Crystal record: Cd2SnSiAs4 (I-4)

The starting structure is a calculated one, made by putting other elements into a structure from the Materials Project or the Crystallography Open Database and relaxing it with the learned potential PET-OMat.

Structure relaxed by HSE06 in the program VASP. Relaxed separately: r2SCAN (VASP) and the machine-learned potential PET-OMat-S.

Computing times, on virtual CPUs of a shared Intel Xeon server
Method | k-points | One run
HSE06 (VASP) | 2×2×2 | 3.9 min on 1 CPU
r2SCAN (VASP) | 6×6×6 | 5.6 min on 1 CPU
mBEEF (VASP) | 6×6×6 | 6.2 min on 1 CPU
PET-OMat-S | n/a | under 1 s on 1 CPU
One run is the wall time to compute the 8-atom cell from scratch, at fixed geometry with those k-points, plus any analysis of its bands, orbitals and charges, which differs between methods. Semilocal runs correct the energies, forces and stresses of HSE06 (VASP) for a coarse k-mesh, and a single run's time leaves them out.

The HSE06 k-mesh is coarse, which can put its gap about 0.1 eV off.

The crystal is tetragonal (I-4). Its primitive cell in extended XYZ format, in Å:
8
Lattice="-3.0106 3.0106 5.7491 3.0106 -3.0106 5.7491 3.0106 3.0106 -5.7491" pbc="T T T"
Si 0 3.011 2.875
As 1.623 -1.362 7.28
As 1.649 1.388 -1.53
As 1.388 4.372 1.53
As 1.362 1.623 4.219
Cd 0 0 0
Cd 3.011 0 2.875
Sn 0 0 5.749

Cd has 4 As at 2.64 to 2.68 Å; Si has 4 As at 2.36 Å; Sn has 4 As at 2.61 Å.

At 0 K, PBEsol in the program GPAW finds no imaginary vibration at the zone centre.

Property | Method and value
Band gap (eV) | HSE06 gives 0.93, r2SCAN gives 0.51
Formation energy (eV/atom) | HSE06 gives −0.206, r2SCAN gives −0.201, PET-OMat-S gives −0.116
Volume per atom (Å³) | HSE06 gives 26.05, r2SCAN gives 26.12, PET-OMat-S gives 27.16
Bulk modulus (GPa) | PET-OMat-S gives 51
Harmonic-mean electron mass (m_e) | r2SCAN gives 0.042
Harmonic-mean hole mass (m_e) | r2SCAN gives 0.12

In HSE06 the gap is direct; the valence edge is mainly As p; the conduction edge is mainly As s and Cd s. Local-orbital PBEsol in the program GPAW disagrees on the band gap, giving 0.08 eV. PBEsol in the program GPAW disagrees on the band gap, giving 0.11 eV.